Relaxed structures: KBiZr2O6

In KBiZr2O6, every Zr atom was replaced by Ti, Sn or Hf. Each began in the structure of KBiZr2O6, and the atoms and the lattice relaxed within its symmetry.

KBiTi2O6 (C2/m), unstable to distortion according to a learned potential, relaxed in PBE:
{"group": "C2/m", "cell": {"a": 11.434, "b": 5.464, "c": 5.783, "beta": 112.35}, "sites": [["Bi", "2a", 0, 0, 0], ["K", "2d", 0, 0.5, 0.5], ["O", "4i", 0.1328, 0, 0.7698], ["O", "8j", 0.1461, 0.2461, 0.3178], ["Ti", "4i", 0.2235, 0, 0.5849]]}

KBiTi2O6 (C2/m), held on the lattice of KBiZr2O6, relaxed in PBE:
{"group": "C2/m", "cell": {"a": 11.895, "b": 5.795, "c": 5.941, "beta": 113.88}, "sites": [["Bi", "2a", 0, 0, 0], ["K", "2d", 0, 0.5, 0.5], ["O", "4i", 0.1385, 0, 0.7597], ["O", "8j", 0.1468, 0.2413, 0.3199], ["Ti", "4i", 0.2241, 0, 0.5801]]}
